Relaxed structures: Rh3Ir

A uniaxial stress strained Rh3Ir along [001]. Positive strain is tensile. The atoms and the rest of the lattice relaxed, so that the only stress is the imposed one.

Rh3Ir (Pm-3m), relaxed in optB88-vdW (VASP):
{"group": "Pm-3m", "cell": {"a": 3.842}, "sites": [["Ir", "1a", 0, 0, 0], ["Rh", "3c", 0, 0.5, 0.5]]}

Rh3Ir (Pm-3m), relaxed in GAM (VASP):
{"group": "Pm-3m", "cell": {"a": 3.845}, "sites": [["Ir", "1a", 0, 0, 0], ["Rh", "3c", 0, 0.5, 0.5]]}

Rh3Ir (Pm-3m), -3% uniaxial strain along [001], relaxed in r2SCAN (our DFT code):
{"group": "P4/mmm", "cell": {"a": 3.848, "c": 3.696}, "sites": [["Ir", "1a", 0, 0, 0], ["Rh", "1c", 0.5, 0.5, 0], ["Rh", "2e", 0, 0.5, 0.5]]}

Rh3Ir (Pm-3m), -3% uniaxial strain along [001], relaxed in PBEsol (our DFT code):
{"group": "P4/mmm", "cell": {"a": 3.829, "c": 3.678}, "sites": [["Ir", "1a", 0, 0, 0], ["Rh", "1c", 0.5, 0.5, 0], ["Rh", "2e", 0, 0.5, 0.5]]}

Rh3Ir (Pm-3m), -3% uniaxial strain along [001], relaxed in optB88-vdW (VASP):
{"group": "P4/mmm", "cell": {"a": 3.881, "c": 3.727}, "sites": [["Ir", "1a", 0, 0, 0], ["Rh", "1c", 0.5, 0.5, 0], ["Rh", "2e", 0, 0.5, 0.5]]}

Rh3Ir (Pm-3m), -3% uniaxial strain along [001], relaxed in GAM (VASP):
{"group": "P4/mmm", "cell": {"a": 3.883, "c": 3.73}, "sites": [["Ir", "1a", 0, 0, 0], ["Rh", "1c", 0.5, 0.5, 0], ["Rh", "2e", 0, 0.5, 0.5]]}

Rh3Ir (Pm-3m), -3% uniaxial strain along [001], relaxed in HSE06 (our DFT code):
{"group": "P4/mmm", "cell": {"a": 3.825, "c": 3.675}, "sites": [["Ir", "1a", 0, 0, 0], ["Rh", "1c", 0.5, 0.5, 0], ["Rh", "2e", 0, 0.5, 0.5]]}

Rh3Ir (Pm-3m), -1.5% uniaxial strain along [001], relaxed in r2SCAN (our DFT code):
{"group": "P4/mmm", "cell": {"a": 3.828, "c": 3.753}, "sites": [["Ir", "1a", 0, 0, 0], ["Rh", "1c", 0.5, 0.5, 0], ["Rh", "2e", 0, 0.5, 0.5]]}

Rh3Ir (Pm-3m), -1.5% uniaxial strain along [001], relaxed in PBEsol (our DFT code):
{"group": "P4/mmm", "cell": {"a": 3.809, "c": 3.735}, "sites": [["Ir", "1a", 0, 0, 0], ["Rh", "1c", 0.5, 0.5, 0], ["Rh", "2e", 0, 0.5, 0.5]]}

Rh3Ir (Pm-3m), -1.5% uniaxial strain along [001], relaxed in optB88-vdW (VASP):
{"group": "P4/mmm", "cell": {"a": 3.861, "c": 3.785}, "sites": [["Ir", "1a", 0, 0, 0], ["Rh", "1c", 0.5, 0.5, 0], ["Rh", "2e", 0, 0.5, 0.5]]}

Rh3Ir (Pm-3m), -1.5% uniaxial strain along [001], relaxed in GAM (VASP):
{"group": "P4/mmm", "cell": {"a": 3.863, "c": 3.788}, "sites": [["Ir", "1a", 0, 0, 0], ["Rh", "1c", 0.5, 0.5, 0], ["Rh", "2e", 0, 0.5, 0.5]]}

Rh3Ir (Pm-3m), -1.5% uniaxial strain along [001], relaxed in HSE06 (our DFT code):
{"group": "P4/mmm", "cell": {"a": 3.806, "c": 3.732}, "sites": [["Ir", "1a", 0, 0, 0], ["Rh", "1c", 0.5, 0.5, 0], ["Rh", "2e", 0, 0.5, 0.5]]}

Rh3Ir (Pm-3m), +1.5% uniaxial strain along [001], relaxed in r2SCAN (our DFT code):
{"group": "P4/mmm", "cell": {"a": 3.794, "c": 3.867}, "sites": [["Ir", "1a", 0, 0, 0], ["Rh", "1c", 0.5, 0.5, 0], ["Rh", "2e", 0, 0.5, 0.5]]}

Rh3Ir (Pm-3m), +1.5% uniaxial strain along [001], relaxed in PBEsol (our DFT code):
{"group": "P4/mmm", "cell": {"a": 3.775, "c": 3.849}, "sites": [["Ir", "1a", 0, 0, 0], ["Rh", "1c", 0.5, 0.5, 0], ["Rh", "2e", 0, 0.5, 0.5]]}

Rh3Ir (Pm-3m), +1.5% uniaxial strain along [001], relaxed in optB88-vdW (VASP):
{"group": "P4/mmm", "cell": {"a": 3.826, "c": 3.9}, "sites": [["Ir", "1a", 0, 0, 0], ["Rh", "1c", 0.5, 0.5, 0], ["Rh", "2e", 0, 0.5, 0.5]]}

Rh3Ir (Pm-3m), +1.5% uniaxial strain along [001], relaxed in GAM (VASP):
{"group": "P4/mmm", "cell": {"a": 3.829, "c": 3.903}, "sites": [["Ir", "1a", 0, 0, 0], ["Rh", "1c", 0.5, 0.5, 0], ["Rh", "2e", 0, 0.5, 0.5]]}

Rh3Ir (Pm-3m), +1.5% uniaxial strain along [001], relaxed in HSE06 (our DFT code):
{"group": "P4/mmm", "cell": {"a": 3.773, "c": 3.846}, "sites": [["Ir", "1a", 0, 0, 0], ["Rh", "1c", 0.5, 0.5, 0], ["Rh", "2e", 0, 0.5, 0.5]]}

Rh3Ir (Pm-3m), +3% uniaxial strain along [001], relaxed in r2SCAN (our DFT code):
{"group": "P4/mmm", "cell": {"a": 3.778, "c": 3.924}, "sites": [["Ir", "1a", 0, 0, 0], ["Rh", "1c", 0.5, 0.5, 0], ["Rh", "2e", 0, 0.5, 0.5]]}

Rh3Ir (Pm-3m), +3% uniaxial strain along [001], relaxed in PBEsol (our DFT code):
{"group": "P4/mmm", "cell": {"a": 3.76, "c": 3.905}, "sites": [["Ir", "1a", 0, 0, 0], ["Rh", "1c", 0.5, 0.5, 0], ["Rh", "2e", 0, 0.5, 0.5]]}

Rh3Ir (Pm-3m), +3% uniaxial strain along [001], relaxed in optB88-vdW (VASP):
{"group": "P4/mmm", "cell": {"a": 3.81, "c": 3.958}, "sites": [["Ir", "1a", 0, 0, 0], ["Rh", "1c", 0.5, 0.5, 0], ["Rh", "2e", 0, 0.5, 0.5]]}

Rh3Ir (Pm-3m), +3% uniaxial strain along [001], relaxed in GAM (VASP):
{"group": "P4/mmm", "cell": {"a": 3.815, "c": 3.961}, "sites": [["Ir", "1a", 0, 0, 0], ["Rh", "1c", 0.5, 0.5, 0], ["Rh", "2e", 0, 0.5, 0.5]]}

Rh3Ir (Pm-3m), +3% uniaxial strain along [001], relaxed in HSE06 (our DFT code):
{"group": "P4/mmm", "cell": {"a": 3.758, "c": 3.902}, "sites": [["Ir", "1a", 0, 0, 0], ["Rh", "1c", 0.5, 0.5, 0], ["Rh", "2e", 0, 0.5, 0.5]]}

Rh3Ir (Pm-3m), +3% uniaxial strain along [001], other dimensions held, relaxed in r2SCAN (our DFT code):
{"group": "P4/mmm", "cell": {"a": 3.81, "c": 3.924}, "sites": [["Ir", "1a", 0, 0, 0], ["Rh", "1c", 0.5, 0.5, 0], ["Rh", "2e", 0, 0.5, 0.5]]}

Rh3Ir (Pm-3m), +3% uniaxial strain along [001], other dimensions held, relaxed in PBEsol (our DFT code):
{"group": "P4/mmm", "cell": {"a": 3.792, "c": 3.905}, "sites": [["Ir", "1a", 0, 0, 0], ["Rh", "1c", 0.5, 0.5, 0], ["Rh", "2e", 0, 0.5, 0.5]]}

Rh3Ir (Pm-3m), +3% uniaxial strain along [001], other dimensions held, relaxed in optB88-vdW (VASP):
{"group": "P4/mmm", "cell": {"a": 3.842, "c": 3.958}, "sites": [["Ir", "1a", 0, 0, 0], ["Rh", "1c", 0.5, 0.5, 0], ["Rh", "2e", 0, 0.5, 0.5]]}

Rh3Ir (Pm-3m), +3% uniaxial strain along [001], other dimensions held, relaxed in GAM (VASP):
{"group": "P4/mmm", "cell": {"a": 3.845, "c": 3.961}, "sites": [["Ir", "1a", 0, 0, 0], ["Rh", "1c", 0.5, 0.5, 0], ["Rh", "2e", 0, 0.5, 0.5]]}

Rh3Ir (Pm-3m), +3% uniaxial strain along [001], other dimensions held, relaxed in HSE06 (our DFT code):
{"group": "P4/mmm", "cell": {"a": 3.789, "c": 3.902}, "sites": [["Ir", "1a", 0, 0, 0], ["Rh", "1c", 0.5, 0.5, 0], ["Rh", "2e", 0, 0.5, 0.5]]}
